Relaxed structures: Pt5S4Se5Te

In Pt5S4Se5Te, one Pt atom in 15 (site 3 of 5) was replaced by Al or In. All runs used one cell of 45 atoms, in which the atoms and the lattice relaxed.

Pt5S4Se5Te (P3m1), relaxed in r2SCAN+D3(BJ):
{"group": "P3m1", "cell": {"a": 3.684, "c": 26.045}, "sites": [["Pt", "1b", "1/3", "2/3", 0.205], ["Pt", "1b", "1/3", "2/3", 0.3981], ["Pt", "1b", "1/3", "2/3", 0.6057], ["Pt", "1b", "1/3", "2/3", 0.7986], ["Pt", "1b", "1/3", "2/3", 0.9906], ["S", "1a", 0, 0, 0.2496], ["S", "1a", 0, 0, 0.8431], ["S", "1c", "2/3", "1/3", 0.1605], ["S", "1c", "2/3", "1/3", 0.7541], ["Se", "1a", 0, 0, 0.4488], ["Se", "1a", 0, 0, 0.6563], ["Se", "1c", "2/3", "1/3", 0.3475], ["Se", "1c", "2/3", "1/3", 0.555], ["Se", "1c", "2/3", "1/3", 0.9383], ["Te", "1a", 0, 0, 0.0488]]}

Pt5S4Se5Te (P3m1), relaxed in r2SCAN+D3(BJ)-ATM:
{"group": "P3m1", "cell": {"a": 3.68, "c": 26.806}, "sites": [["Pt", "1b", "1/3", "2/3", 0.0089], ["Pt", "1b", "1/3", "2/3", 0.202], ["Pt", "1b", "1/3", "2/3", 0.3944], ["Pt", "1b", "1/3", "2/3", 0.6021], ["Pt", "1b", "1/3", "2/3", 0.7945], ["S", "1a", 0, 0, 0.1586], ["S", "1a", 0, 0, 0.7511], ["S", "1c", "2/3", "1/3", 0.2453], ["S", "1c", "2/3", "1/3", 0.8379], ["Se", "1a", 0, 0, 0.345], ["Se", "1a", 0, 0, 0.5526], ["Se", "1c", "2/3", "1/3", 0.06], ["Se", "1c", "2/3", "1/3", 0.4439], ["Se", "1c", "2/3", "1/3", 0.6515], ["Te", "1a", 0, 0, 0.9522]]}

Al substituting for Pt (site 3 of 5) in Pt5S4Se5Te (P3m1), 1 in 15, relaxed in r2SCAN+D3(BJ):
{"group": "P31m", "cell": {"a": 6.373, "c": 25.829}, "sites": [["Al", "1a", 0, 0, 0.6039], ["Pt", "1a", 0, 0, 0.2061], ["Pt", "1a", 0, 0, 0.3997], ["Pt", "1a", 0, 0, 0.7989], ["Pt", "1a", 0, 0, 0.9899], ["Pt", "2b", "1/3", "2/3", 0.2061], ["Pt", "2b", "1/3", "2/3", 0.4003], ["Pt", "2b", "1/3", "2/3", 0.6032], ["Pt", "2b", "1/3", "2/3", 0.7983], ["Pt", "2b", "1/3", "2/3", 0.9899], ["S", "3c", 0, 0.3333, 0.2511], ["S", "3c", 0, 0.334, 0.8432], ["S", "3c", 0, 0.6666, 0.1612], ["S", "3c", 0, 0.668, 0.7533], ["Se", "3c", 0, 0.332, 0.4512], ["Se", "3c", 0, 0.3369, 0.6553], ["Se", "3c", 0, 0.6642, 0.5515], ["Se", "3c", 0, 0.6659, 0.349], ["Se", "3c", 0, 0.6668, 0.9373], ["Te", "3c", 0, 0.3334, 0.0488]]}

Al substituting for Pt (site 3 of 5) in Pt5S4Se5Te (P3m1), 1 in 15, relaxed in rVV10:
{"group": "P31m", "cell": {"a": 6.517, "c": 25.799}, "sites": [["Al", "1a", 0, 0, 0.604], ["Pt", "1a", 0, 0, 0.2047], ["Pt", "1a", 0, 0, 0.3983], ["Pt", "1a", 0, 0, 0.7995], ["Pt", "1a", 0, 0, 0.9921], ["Pt", "2b", "1/3", "2/3", 0.2047], ["Pt", "2b", "1/3", "2/3", 0.3988], ["Pt", "2b", "1/3", "2/3", 0.6032], ["Pt", "2b", "1/3", "2/3", 0.799], ["Pt", "2b", "1/3", "2/3", 0.9921], ["S", "3c", 0, 0.3334, 0.2507], ["S", "3c", 0, 0.3339, 0.8447], ["S", "3c", 0, 0.6667, 0.159], ["S", "3c", 0, 0.6679, 0.7532], ["Se", "3c", 0, 0.3321, 0.4509], ["Se", "3c", 0, 0.3363, 0.6563], ["Se", "3c", 0, 0.6649, 0.5504], ["Se", "3c", 0, 0.6661, 0.3464], ["Se", "3c", 0, 0.6667, 0.9383], ["Te", "3c", 0, 0.3334, 0.0521]]}

Al substituting for Pt (site 3 of 5) in Pt5S4Se5Te (P3m1), 1 in 15, relaxed in r2SCAN+D3(BJ)-ATM:
{"group": "P31m", "cell": {"a": 6.374, "c": 26.225}, "sites": [["Al", "1a", 0, 0, 0.6038], ["Pt", "1a", 0, 0, 0.2076], ["Pt", "1a", 0, 0, 0.4011], ["Pt", "1a", 0, 0, 0.798], ["Pt", "1a", 0, 0, 0.9882], ["Pt", "2b", "1/3", "2/3", 0.2076], ["Pt", "2b", "1/3", "2/3", 0.4016], ["Pt", "2b", "1/3", "2/3", 0.603], ["Pt", "2b", "1/3", "2/3", 0.7975], ["Pt", "2b", "1/3", "2/3", 0.9881], ["S", "3c", 0, 0.3333, 0.2519], ["S", "3c", 0, 0.334, 0.8417], ["S", "3c", 0, 0.6666, 0.1632], ["S", "3c", 0, 0.6679, 0.7531], ["Se", "3c", 0, 0.332, 0.4519], ["Se", "3c", 0, 0.3372, 0.6544], ["Se", "3c", 0, 0.664, 0.552], ["Se", "3c", 0, 0.6659, 0.351], ["Se", "3c", 0, 0.6668, 0.9363], ["Te", "3c", 0, 0.3334, 0.0464]]}

Al substituting for Pt (site 3 of 5) in Pt5S4Se5Te (P3m1), 1 in 15, relaxed in HSE06+D3(BJ):
{"group": "P31m", "cell": {"a": 6.339, "c": 23.919}, "sites": [["Al", "1a", 0, 0, 0.6037], ["Pt", "1a", 0, 0, 0.2026], ["Pt", "1a", 0, 0, 0.3957], ["Pt", "1a", 0, 0, 0.802], ["Pt", "1a", 0, 0, 0.9946], ["Pt", "2b", "1/3", "2/3", 0.2026], ["Pt", "2b", "1/3", "2/3", 0.3964], ["Pt", "2b", "1/3", "2/3", 0.6027], ["Pt", "2b", "1/3", "2/3", 0.8013], ["Pt", "2b", "1/3", "2/3", 0.9945], ["S", "3c", 0, 0.3333, 0.2505], ["S", "3c", 0, 0.334, 0.8486], ["S", "3c", 0, 0.6666, 0.1552], ["S", "3c", 0, 0.6684, 0.7539], ["Se", "3c", 0, 0.3315, 0.4505], ["Se", "3c", 0, 0.336, 0.6579], ["Se", "3c", 0, 0.6655, 0.5478], ["Se", "3c", 0, 0.666, 0.3423], ["Se", "3c", 0, 0.6668, 0.9388], ["Te", "3c", 0, 0.3334, 0.0565]]}

In substituting for Pt (site 3 of 5) in Pt5S4Se5Te (P3m1), 1 in 15, relaxed in r2SCAN+D3(BJ):
{"group": "P31m", "cell": {"a": 6.407, "c": 25.816}, "sites": [["In", "1a", 0, 0, 0.604], ["Pt", "1a", 0, 0, 0.2054], ["Pt", "1a", 0, 0, 0.3959], ["Pt", "1a", 0, 0, 0.8034], ["Pt", "1a", 0, 0, 0.992], ["Pt", "2b", "1/3", "2/3", 0.2055], ["Pt", "2b", "1/3", "2/3", 0.397], ["Pt", "2b", "1/3", "2/3", 0.6005], ["Pt", "2b", "1/3", "2/3", 0.8022], ["Pt", "2b", "1/3", "2/3", 0.9919], ["S", "3c", 0, 0.3333, 0.2501], ["S", "3c", 0, 0.3351, 0.8469], ["S", "3c", 0, 0.6666, 0.1609], ["S", "3c", 0, 0.6695, 0.7577], ["Se", "3c", 0, 0.3309, 0.4475], ["Se", "3c", 0, 0.3603, 0.6559], ["Se", "3c", 0, 0.6476, 0.5467], ["Se", "3c", 0, 0.6651, 0.346], ["Se", "3c", 0, 0.6669, 0.9397], ["Te", "3c", 0, 0.3335, 0.0503]]}

In substituting for Pt (site 3 of 5) in Pt5S4Se5Te (P3m1), 1 in 15, relaxed in rVV10:
{"group": "P31m", "cell": {"a": 6.554, "c": 25.778}, "sites": [["In", "1a", 0, 0, 0.6047], ["Pt", "1a", 0, 0, 0.2034], ["Pt", "1a", 0, 0, 0.3949], ["Pt", "1a", 0, 0, 0.803], ["Pt", "1a", 0, 0, 0.9939], ["Pt", "2b", "1/3", "2/3", 0.2034], ["Pt", "2b", "1/3", "2/3", 0.3959], ["Pt", "2b", "1/3", "2/3", 0.6023], ["Pt", "2b", "1/3", "2/3", 0.8019], ["Pt", "2b", "1/3", "2/3", 0.9939], ["S", "3c", 0, 0.3334, 0.2491], ["S", "3c", 0, 0.3349, 0.8475], ["S", "3c", 0, 0.6666, 0.1581], ["S", "3c", 0, 0.6693, 0.7566], ["Se", "3c", 0, 0.331, 0.4476], ["Se", "3c", 0, 0.3587, 0.6584], ["Se", "3c", 0, 0.6459, 0.5469], ["Se", "3c", 0, 0.6653, 0.3438], ["Se", "3c", 0, 0.6668, 0.9404], ["Te", "3c", 0, 0.3334, 0.0532]]}

In substituting for Pt (site 3 of 5) in Pt5S4Se5Te (P3m1), 1 in 15, relaxed in r2SCAN+D3(BJ)-ATM:
{"group": "P31m", "cell": {"a": 6.407, "c": 26.25}, "sites": [["In", "1a", 0, 0, 0.6036], ["Pt", "1a", 0, 0, 0.2068], ["Pt", "1a", 0, 0, 0.3971], ["Pt", "1a", 0, 0, 0.8029], ["Pt", "1a", 0, 0, 0.9909], ["Pt", "2b", "1/3", "2/3", 0.2069], ["Pt", "2b", "1/3", "2/3", 0.3981], ["Pt", "2b", "1/3", "2/3", 0.5994], ["Pt", "2b", "1/3", "2/3", 0.8018], ["Pt", "2b", "1/3", "2/3", 0.9908], ["S", "3c", 0, 0.3332, 0.2508], ["S", "3c", 0, 0.335, 0.8458], ["S", "3c", 0, 0.6665, 0.1629], ["S", "3c", 0, 0.6692, 0.7579], ["Se", "3c", 0, 0.3311, 0.4478], ["Se", "3c", 0, 0.3618, 0.6542], ["Se", "3c", 0, 0.6482, 0.5466], ["Se", "3c", 0, 0.6651, 0.3478], ["Se", "3c", 0, 0.6669, 0.9394], ["Te", "3c", 0, 0.3335, 0.0484]]}

In substituting for Pt (site 3 of 5) in Pt5S4Se5Te (P3m1), 1 in 15, relaxed in HSE06+D3(BJ):
{"group": "P31m", "cell": {"a": 6.373, "c": 23.936}, "sites": [["In", "1a", 0, 0, 0.6045], ["Pt", "1a", 0, 0, 0.2015], ["Pt", "1a", 0, 0, 0.3922], ["Pt", "1a", 0, 0, 0.806], ["Pt", "1a", 0, 0, 0.9965], ["Pt", "2b", "1/3", "2/3", 0.2015], ["Pt", "2b", "1/3", "2/3", 0.3938], ["Pt", "2b", "1/3", "2/3", 0.6009], ["Pt", "2b", "1/3", "2/3", 0.8044], ["Pt", "2b", "1/3", "2/3", 0.9964], ["S", "3c", 0, 0.3332, 0.249], ["S", "3c", 0, 0.3354, 0.8516], ["S", "3c", 0, 0.6665, 0.1545], ["S", "3c", 0, 0.6706, 0.7576], ["Se", "3c", 0, 0.3297, 0.4471], ["Se", "3c", 0, 0.3585, 0.6594], ["Se", "3c", 0, 0.649, 0.5437], ["Se", "3c", 0, 0.6648, 0.3399], ["Se", "3c", 0, 0.6669, 0.9412], ["Te", "3c", 0, 0.3333, 0.0578]]}
